Relaxed structures: CaPbTe2

One point defect at a time was put into CaPbTe2: Pb-on-Ca antisite; Te vacancy (next to 4 Ca and 2 Pb); H interstitial. The perfect cell has 32 atoms. Its lattice was held, and the atoms relaxed.

A neutral Pb-on-Ca antisite in CaPbTe2 (P4/mmm), 32-atom cell, relaxed in PBE (Quantum ESPRESSO):
{"group": "I4/mmm", "cell": {"a": 12.981, "c": 12.962}, "sites": [["Ca", "2a", 0, 0, 0], ["Ca", "4c", 0, 0.5, 0], ["Ca", "8h", 0.2498, 0.2498, 0], ["Pb", "2b", 0, 0, 0.5], ["Pb", "16n", 0, 0.2501, 0.2497], ["Te", "4d", 0, 0.5, 0.25], ["Te", "4e", 0, 0, 0.2467], ["Te", "8f", 0.25, 0.25, 0.25], ["Te", "8i", 0, 0.2496, 0], ["Te", "8j", 0, 0.2532, 0.5]]}

A neutral Te vacancy (next to 4 Ca and 2 Pb) in CaPbTe2 (P4/mmm), 32-atom cell, spin-polarized, relaxed in PBE (Quantum ESPRESSO):
{"group": "I4/mmm", "cell": {"a": 12.981, "c": 12.962}, "sites": [["Ca", "8i", 0, 0.2583, 0], ["Ca", "8j", 0, 0.2477, 0.5], ["Pb", "4d", 0, 0.5, 0.25], ["Pb", "4e", 0, 0, 0.2377], ["Pb", "8f", 0.25, 0.25, 0.25], ["Te", "2b", 0, 0, 0.5], ["Te", "4c", 0, 0.5, 0], ["Te", "8h", 0.2482, 0.2482, 0], ["Te", "16n", 0, 0.2494, 0.2481]]}

A neutral H interstitial in CaPbTe2 (P4/mmm), 32-atom cell, relaxed in PBE (Quantum ESPRESSO):
33
Lattice="-9.1789 0 6.481 0 -9.1789 6.481 9.1789 0 6.481" pbc="T T T"
Ca 0.001 -4.531 3.272
Te -2.297 -2.243 3.255
Te 2.298 -2.24 3.276
Te 0.128 -8.998 6.516
Pb -2.336 -6.849 6.515
Pb 2.28 -6.845 6.514
Te 4.419 -4.707 6.515
Te -4.601 -4.548 6.515
Te -0.021 -4.522 6.515
Pb 6.585 -2.541 6.514
Pb -6.902 -2.283 6.515
Pb -2.335 -2.282 6.514
Pb 2.237 -2.264 6.515
H 7.969 -1.157 6.515
Te -6.887 -6.834 9.746
Ca -4.6 -4.546 9.735
Ca -4.585 -9.125 9.753
Ca 0.009 -9.117 9.779
Ca 4.594 -9.125 9.758
Te -2.293 -6.828 9.757
Te 2.292 -6.834 9.764
Te 6.886 -6.828 9.754
Ca 0.001 -4.531 9.758
Ca 4.579 -4.546 9.776
Te -2.296 -2.243 9.774
Te 2.298 -2.24 9.754
Te -4.575 -9.147 12.996
Te -0.017 -9.143 12.996
Te 4.587 -9.129 12.996
Pb -2.317 -6.889 12.996
Pb 2.257 -6.869 12.995
Te -0.003 -4.538 12.996
Ca 0.009 -9.116 16.214
